Relaxed structures: InTe

One point defect at a time was put into InTe: In vacancy; Te-on-In antisite; In-on-Te antisite. The perfect cell has 32 atoms. Its lattice was held, and the atoms relaxed.

A neutral Te-on-In antisite in InTe (Fm-3m), 32-atom cell, relaxed in PBEsol (Quantum ESPRESSO):
{"group": "Im-3m", "cell": {"a": 12.298}, "sites": [["In", "6b", 0, 0, 0.5], ["In", "24h", 0, 0.2504, 0.2504], ["Te", "2a", 0, 0, 0], ["Te", "8c", 0.25, 0.25, 0.25], ["Te", "12d", 0, 0.25, 0.5], ["Te", "12e", 0, 0, 0.2575]]}

A neutral In-on-Te antisite in InTe (Fm-3m), 32-atom cell, relaxed in PBEsol (Quantum ESPRESSO):
{"group": "Im-3m", "cell": {"a": 12.298}, "sites": [["In", "2a", 0, 0, 0], ["In", "8c", 0.25, 0.25, 0.25], ["In", "12d", 0, 0.25, 0.5], ["In", "12e", 0, 0, 0.2455], ["Te", "6b", 0, 0, 0.5], ["Te", "24h", 0, 0.2523, 0.2523]]}
